Relaxed structures: Sn4N5

In Sn4N5, every N atom was replaced by C, O or P. Each began in the structure of Sn4N5, and the atoms and the lattice relaxed within its symmetry.

Sn4N5 (C2/m), relaxed in PBEsol:
{"group": "C2/m", "cell": {"a": 10.932, "b": 3.257, "c": 8.25, "beta": 123.12}, "sites": [["N", "2a", 0, 0, 0], ["N", "4i", 0.1237, 0.5, 0.3713], ["N", "4i", 0.1999, 0, 0.8192], ["Sn", "4i", 0.089, 0.5, 0.8841], ["Sn", "4i", 0.2278, 0, 0.3166]]}

Sn4O5 (C2/m), unstable to distortion according to a learned potential, relaxed in PBEsol:
{"group": "C2/m", "cell": {"a": 12.959, "b": 3.403, "c": 7.874, "beta": 125.53}, "sites": [["O", "2a", 0, 0, 0], ["O", "4i", 0.1907, 0.5, 0.3414], ["O", "4i", 0.2319, 0.5, 0.8534], ["Sn", "4i", 0.1032, 0, 0.3879], ["Sn", "4i", 0.1491, 0.5, 0.0328]]}

Sn4C5 (C2/m), held on the lattice of Sn4N5, relaxed in PBEsol:
{"group": "C2/m", "cell": {"a": 10.932, "b": 3.257, "c": 8.25, "beta": 123.12}, "sites": [["C", "2a", 0, 0, 0], ["C", "4i", 0.1211, 0.5, 0.3732], ["C", "4i", 0.2035, 0, 0.8196], ["Sn", "4i", 0.0893, 0.5, 0.8869], ["Sn", "4i", 0.234, 0, 0.315]]}
